Relaxed structures: Hf4S3Se5

In Hf4S3Se5, one Se atom in 10 (site 2 of 5) was replaced by P or Bi. All runs used one cell of 24 atoms, in which the atoms and the lattice relaxed.

P substituting for Se (site 2 of 5) in Hf4S3Se5 (Pm), 1 in 10, relaxed in r2SCAN+D3(BJ) (VASP):
24
Lattice="6.3918 3.6909 0.0054 -6.3918 3.6909 -0.0054 0.01 -3.6909 11.9866" pbc="T T T"
Hf 0.021 1.845 0.053
Hf -3.194 3.729 0.057
Hf 3.198 3.652 0.063
Hf -0.026 5.536 0.082
S -5.332 3.702 1.426
S 1.06 3.68 1.432
P -2.134 5.536 1.488
Se -2.123 1.845 1.601
Se -1.06 -0.012 4.469
Se -4.261 1.845 4.474
Se 2.145 1.845 4.463
Se -1.06 3.703 4.469
Hf 0.005 -1.845 6.079
Hf -3.191 0 6.063
Hf 3.201 0 6.068
Hf 0.005 1.845 6.05
S 1.068 0.009 7.442
S -2.121 1.845 7.433
S 1.068 3.682 7.442
S 4.261 1.845 7.451
Se 2.135 -1.845 10.418
Se -1.052 -0.009 10.439
Se 5.34 0.009 10.445
Se 2.146 1.845 10.459

P substituting for Se (site 2 of 5) in Hf4S3Se5 (Pm), 1 in 10, relaxed in rev-vdW-DF2 (VASP):
24
Lattice="6.3785 3.6835 0.0042 -6.3785 3.6835 -0.0042 0.0079 -3.6835 11.9188" pbc="T T T"
Hf 0.021 1.842 0.054
Hf 3.191 3.645 0.066
Hf -3.187 3.722 0.062
Hf -0.028 5.525 0.09
S -5.322 3.695 1.451
S 1.057 3.672 1.455
P -2.132 5.525 1.521
Se -2.118 1.842 1.628
Se -1.06 -0.015 4.406
Se -4.254 1.842 4.415
Se 2.143 1.842 4.399
Se -1.06 3.699 4.406
Hf 0.005 -1.842 6.048
Hf -3.184 0 6.031
Hf 3.194 0 6.035
Hf 0.005 1.842 6.013
S 1.065 0.01 7.428
S -2.115 1.842 7.418
S 4.252 1.842 7.438
S 1.065 3.673 7.428
Se 2.128 -1.842 10.326
Se -1.052 -0.007 10.348
Se 5.326 0.007 10.353
Se 2.137 1.842 10.369

Bi substituting for Se (site 2 of 5) in Hf4S3Se5 (Pm), 1 in 10, spin-polarized, relaxed in r2SCAN+D3(BJ) (VASP):
24
Lattice="6.4245 3.6711 0.0053 -6.4245 3.6711 -0.0053 0.0096 -3.6711 12.4801" pbc="T T T"
S -5.346 3.67 1.317
S 1.078 3.672 1.322
Se -2.142 1.836 1.553
Bi -2.116 5.507 1.966
Se -1.061 0.006 4.79
Se -4.286 1.836 4.767
Se 2.13 1.836 4.787
Se -1.061 3.665 4.79
Hf 0.002 -1.836 6.386
Hf -3.212 0.001 6.375
Hf 3.212 -0.001 6.38
Hf 0.002 1.836 6.407
S 1.084 -0.004 7.769
S -2.142 1.836 7.76
S 4.288 1.836 7.754
S 1.084 3.675 7.769
Se 2.144 -1.836 10.813
Se -1.064 -0.013 10.83
Se 5.36 0.013 10.836
Se 2.173 1.836 10.792
Hf -3.238 -0.008 12.358
Hf 3.187 0.008 12.363
Hf 0.035 1.836 12.377
Hf 0.023 -1.836 12.463

Bi substituting for Se (site 2 of 5) in Hf4S3Se5 (Pm), 1 in 10, spin-polarized, relaxed in rev-vdW-DF2 (VASP):
24
Lattice="6.4119 3.6625 0.0075 -6.4119 3.6625 -0.0075 0.014 -3.6625 12.3926" pbc="T T T"
S -5.336 3.661 1.343
S 1.076 3.664 1.351
Se -2.141 1.831 1.587
Bi -2.113 5.494 1.987
Se -1.054 0.003 4.716
Se -4.275 1.831 4.691
Se 2.131 1.831 4.71
Se -1.054 3.659 4.716
Hf 0.003 -1.831 6.344
Hf -3.206 0.001 6.33
Hf 3.206 -0.001 6.337
Hf 0.004 1.831 6.358
S 1.086 -0.003 7.744
S -2.133 1.831 7.731
S 4.283 1.831 7.729
S 1.086 3.665 7.744
Se 2.143 -1.831 10.707
Se -1.057 -0.014 10.721
Se 5.355 0.014 10.729
Se 2.172 1.831 10.683
Hf -3.229 -0.01 12.276
Hf 3.182 0.01 12.284
Hf 0.04 1.831 12.297
Hf 0.024 -1.831 12.382
